Relaxed structures: Y2ZnS4

One point defect at a time was put into Y2ZnS4: S vacancy; Y-on-Zn antisite. The perfect cell has 28 atoms. Its lattice was held, and the atoms relaxed.

Y2ZnS4 (Fd-3m), relaxed in r2SCAN (VASP):
{"group": "Fd-3m", "origin": 2, "cell": {"a": 10.971}, "sites": [["S", "32e", 0.0011, 0.0011, 0.7489], ["Y", "16d", 0, 0, 0.5], ["Zn", "8a", 0.125, 0.125, 0.125]]}

A neutral S vacancy in Y2ZnS4 (Fd-3m), 28-atom cell, relaxed in r2SCAN (VASP):
27
Lattice="5.4856 0 5.4856 5.4856 0 -5.4856 0 10.9712 0" pbc="T T T"
S 4.073 1.376 -4.073
Y 4.085 4 -4.085
S 6.782 4.164 -4.062
Y 6.875 6.883 -4.089
S 6.848 9.591 -4.086
Zn 3.557 7.932 -3.557
Zn 8.168 2.762 -2.683
S 4.065 4.141 -1.383
Y 9.574 6.883 -1.39
S 4.141 9.639 -1.359
S 9.572 9.591 -1.363
Y 4.068 1.348 -1.32
S 1.339 1.425 -1.339
S 6.801 1.416 -1.315
Y 1.323 4.166 -1.323
S 9.548 4.164 -1.296
S 6.833 6.889 -1.348
Y 6.825 9.658 -1.339
S 1.21 6.807 -1.21
Zn 5.479 5.473 0.007
Zn 0.013 10.95 -0.013
Y 4.144 9.608 1.342
S 6.845 9.639 1.345
Y 6.805 1.348 1.417
S 4.075 1.386 1.41
S 6.868 4.141 1.421
S 4.068 6.859 1.417

A neutral S vacancy in Y2ZnS4 (Fd-3m), 28-atom cell, relaxed in PBEsol (GPAW):
27
Lattice="5.4286 0 5.4286 5.4286 0 -5.4286 0 10.8572 0" pbc="T T T"
S 4.032 1.358 -4.032
Y 4.043 3.96 -4.043
S 6.718 4.12 -4.023
Y 6.792 6.814 -4.044
S 6.781 9.494 -4.046
Zn 3.516 7.903 -3.516
Zn 8.086 2.734 -2.657
S 4.028 4.092 -1.368
Y 9.473 6.814 -1.363
S 4.091 9.522 -1.36
S 9.475 9.494 -1.352
Y 4.023 1.328 -1.303
S 1.322 1.416 -1.322
S 6.727 1.398 -1.299
Y 1.312 4.131 -1.312
S 9.451 4.12 -1.289
S 6.759 6.817 -1.33
Y 6.758 9.556 -1.329
S 1.208 6.751 -1.208
Zn 5.417 5.415 0.012
Zn 0.007 10.844 -0.007
Y 4.105 9.494 1.323
S 6.789 9.522 1.338
Y 6.732 1.328 1.406
S 4.029 1.36 1.399
S 6.797 4.092 1.401
S 4.02 6.776 1.409

A neutral Y-on-Zn antisite in Y2ZnS4 (Fd-3m), 28-atom cell, relaxed in r2SCAN (VASP):
{"group": "P-4m2", "cell": {"a": 7.758, "c": 10.971}, "sites": [["S", "4j", 0, 0.245, 0.3712], ["S", "4j", 0, 0.2678, 0.8634], ["S", "4k", 0.2467, 0.5, 0.1207], ["S", "4k", 0.2495, 0.5, 0.623], ["Y", "1a", 0, 0, 0], ["Y", "4j", 0, 0.2536, 0.6166], ["Y", "4k", 0.26, 0.5, 0.8698], ["Zn", "1c", 0.5, 0.5, 0.5], ["Zn", "2g", 0, 0.5, 0.2519]]}

A neutral Y-on-Zn antisite in Y2ZnS4 (Fd-3m), 28-atom cell, relaxed in PBEsol (GPAW):
{"group": "P-4m2", "cell": {"a": 7.677, "c": 10.857}, "sites": [["S", "4j", 0, 0.2451, 0.3708], ["S", "4j", 0, 0.268, 0.8631], ["S", "4k", 0.2461, 0.5, 0.1205], ["S", "4k", 0.2495, 0.5, 0.623], ["Y", "1a", 0, 0, 0], ["Y", "4j", 0, 0.2534, 0.6166], ["Y", "4k", 0.2599, 0.5, 0.8699], ["Zn", "1c", 0.5, 0.5, 0.5], ["Zn", "2g", 0, 0.5, 0.2516]]}
